Relaxed structures: CaZrP2

The outermost plane of Ca on both faces of a (11-20) film of CaZrP2 was replaced by Mg, Cd or Ba. The film has 20 atoms in its cell. They relaxed, at the in-plane lattice that an earlier step gave it.

A (11-20) film of CaZrP2, about 9 Å thick (on the ordered crystal's own axes), relaxed in PBEsol:
20
Lattice="7.0806 0 0 -2.0171 6.2272 0 0 0 20.5584" pbc="T T F"
Ca -0.969 3.29 6.427
P 0.113 5.883 6.362
P 3.55 4.362 6.49
Zr 2.78 2.017 6.845
Zr 1.74 5.15 8.299
Ca 5.066 6.172 8.285
P 4.617 1.463 8.434
P 0.963 2.624 8.427
Zr 2.737 2.042 10.279
Ca 6.009 3.159 10.279
P 3.494 4.625 10.279
P 0.037 5.723 10.279
P 4.617 1.463 12.124
P 0.963 2.624 12.131
Zr 1.74 5.15 12.259
Ca 5.066 6.172 12.273
Zr 2.78 2.017 13.713
Ca -0.969 3.29 14.131
P 3.55 4.362 14.068
P 0.113 5.883 14.197

A (11-20) film of CaZrP2, about 9 Å thick (on the ordered crystal's own axes), with Mg for the outermost Ca, relaxed in PBEsol:
20
Lattice="7.0806 0 0 -2.0171 6.2272 0 0 0 20.8353" pbc="T T F"
P 0.146 5.833 6.514
P 3.64 4.339 6.67
Zr 2.852 1.969 6.963
Mg -1.033 3.554 6.959
Ca 5.042 6.211 8.402
P 0.947 2.592 8.49
Zr 1.736 5.107 8.461
P 4.576 1.405 8.656
Zr 2.684 2.028 10.418
Ca 6.005 3.133 10.418
P 3.495 4.598 10.418
P 0.004 5.693 10.418
P 4.576 1.405 12.18
P 0.947 2.592 12.345
Zr 1.736 5.107 12.375
Ca 5.042 6.211 12.433
Zr 2.852 1.969 13.873
Mg -1.033 3.554 13.876
P 3.64 4.339 14.166
P 0.146 5.833 14.321

A (11-20) film of CaZrP2, about 9 Å thick (on the ordered crystal's own axes), with Cd for the outermost Ca, relaxed in PBEsol:
20
Lattice="7.0806 0 0 -2.0171 6.2272 0 0 0 20.8353" pbc="T T F"
P 0.24 5.867 6.485
P 3.583 4.385 6.56
Cd -1.067 3.644 6.95
Zr 2.954 1.976 6.99
P 0.958 2.558 8.447
Ca 5.029 6.209 8.351
Zr 1.706 5.077 8.496
P 4.554 1.333 8.761
Zr 2.642 2.014 10.418
Ca 6.004 3.111 10.418
P 3.49 4.583 10.418
P -0.052 5.669 10.418
P 4.554 1.333 12.074
Zr 1.706 5.077 12.339
P 0.958 2.558 12.388
Ca 5.029 6.209 12.485
Zr 2.954 1.976 13.845
Cd -1.067 3.644 13.886
P 3.583 4.385 14.276
P 0.24 5.867 14.35

A (11-20) film of CaZrP2, about 9 Å thick (on the ordered crystal's own axes), with Ba for the outermost Ca, relaxed in PBEsol:
20
Lattice="7.0806 0 0 -2.0171 6.2272 0 0 0 20.8353" pbc="T T F"
Ba -0.826 3.096 6.034
P 3.479 4.403 6.545
P 0.117 5.965 6.456
Zr 2.786 2.067 7.039
Zr 1.716 5.172 8.442
Ca 5.066 6.131 8.399
P 4.623 1.459 8.597
P 0.942 2.644 8.587
Zr 2.723 2.052 10.418
Ca 5.987 3.169 10.418
P 3.466 4.648 10.418
P 0.015 5.733 10.418
P 4.623 1.459 12.239
P 0.942 2.644 12.249
Zr 1.716 5.172 12.393
Ca 5.066 6.131 12.436
Zr 2.786 2.067 13.796
P 3.479 4.403 14.29
P 0.117 5.965 14.379
Ba -0.826 3.096 14.801
